Crystal record: CaLaCo2Si4 (Amm2)

CaLaCo2Si4 was derived from CaLaNi2Si4 (Amm2) by replacing Ni by Co.

We optimised the atoms and lattice with plane-wave r2SCAN, keeping the symmetry. For comparison we relaxed it with the hybrid HSE06, PBEsol and the machine-learned potential PET-OMat-S.

Computing times, on virtual CPUs of a shared AMD EPYC server
Method | k-points | One run
r2SCAN | 9×8×8 | 2.4 min on 1 CPU
PBEsol | 9×8×8 | 77 s on 1 CPU
r2SCAN+rVV10 | 9×8×8 | 92 s on 1 CPU
HSE06 | 7×7×7 | 76 s on 6 CPUs
HSE12 | 7×7×7 | 92 s on 6 CPUs
PET-OMat-S | n/a | under 1 s on 1 CPU
One run is the wall time to compute the 8-atom cell from scratch, at fixed geometry with those k-points, plus any analysis of its bands, orbitals and charges, which differs between methods.

A machine-learned potential finds that this structure, once disturbed, distorts and gains at least 23 meV per atom. The properties listed below are for a state with no moment on Co. HSE06 tends to make a metal's bands too wide and its moments too large, so a GGA is often nearer to measurement. The density of states is a broadened average over interpolated bands, and can be 20% or more from the value at the Fermi level itself.

The crystal is orthorhombic (Amm2). Its primitive cell in fractional coordinates:
a, b, c = 4.011, 4.207, 8.469 Å; α, β, γ = 104.38°, 90°, 90°
Si 0 0.358 0.716
Si 0 0.6488 0.2976
Si 0.5 0.5619 0.1239
Si 0.5 0.858 0.7159
Ca 0 0.9994 0.9989
Co 0 0.7879 0.5758
Co 0.5 0.4256 0.8511
La 0.5 0.2144 0.4288

At 0 K, r2SCAN finds a vibration that is very soft or unstable.

Property | Method and value
Formation energy (eV/atom) | r2SCAN gives −0.577, HSE06 gives −0.477, PBEsol gives −0.683, PET-OMat-S gives −0.620
Volume per atom (Å³) | r2SCAN gives 17.30, HSE06 gives 17.13, PBEsol gives 16.90, PET-OMat-S gives 17.46
Density of states at E_F (states/eV per atom) | r2SCAN gives 0.57, HSE06 gives 0.40, PBEsol gives 0.62

It has no band gap in r2SCAN, and the states at the Fermi level are mainly Co d and Si p. It has none in HSE06 or HSE12 either.